Relaxed structures: TaNb3CN3

The amount of O in TaNb3CN3 was varied, by putting it in place of one N atom (next to 2 Nb and 4 Ta) in cells of 32 and 16 atoms. In each cell the atoms and the lattice relaxed.

O substituting for N (next to 2 Nb and 4 Ta) in TaNb3CN3 (Pmm2), 8.33% O, relaxed in PBEsol (VASP):
{"group": "Fmm2", "cell": {"a": 5.912, "b": 11.446, "c": 20.426}, "sites": [["C", "8b", 0.25, 0.25, 0.4155], ["C", "8d", 0.2486, 0, 0.4161], ["N", "4a", 0, 0, 0.0447], ["N", "4a", 0, 0, 0.2901], ["N", "4a", 0, 0, 0.7902], ["N", "8b", 0.25, 0.25, 0.1661], ["N", "8c", 0, 0.2497, 0.5449], ["N", "8c", 0, 0.2499, 0.2902], ["N", "8d", 0.2493, 0, 0.6656], ["Nb", "8c", 0, 0.1247, 0.9584], ["Nb", "8c", 0, 0.1249, 0.2082], ["Nb", "8c", 0, 0.1249, 0.7081], ["Nb", "8c", 0, 0.1263, 0.4574], ["Nb", "16e", 0.2499, 0.125, 0.3326], ["O", "4a", 0, 0, 0.5449], ["Ta", "16e", 0.247, 0.1263, 0.0848]]}

O substituting for N (next to 2 Nb and 4 Ta) in TaNb3CN3 (Pmm2), 16.7% O, relaxed in PBEsol (VASP):
16
Lattice="-2.871 2.9527 0 -2.871 -2.9527 0 2.871 0 10.2058" pbc="T T T"
Nb -4.322 0 0.865
Nb -1.42 0 0.865
C -2.871 -1.475 1.718
C -2.871 1.475 1.718
Nb -1.436 -1.476 3.418
Nb -1.436 1.476 3.418
N -2.871 0 4.29
N 0 0 4.285
Nb -1.436 0 5.957
Nb 1.436 0 5.957
N 0 -1.464 6.826
N 0 1.464 6.826
Ta -1.436 -1.476 8.464
Ta -1.436 1.476 8.464
N -2.871 0 9.296
O 0 0 9.28
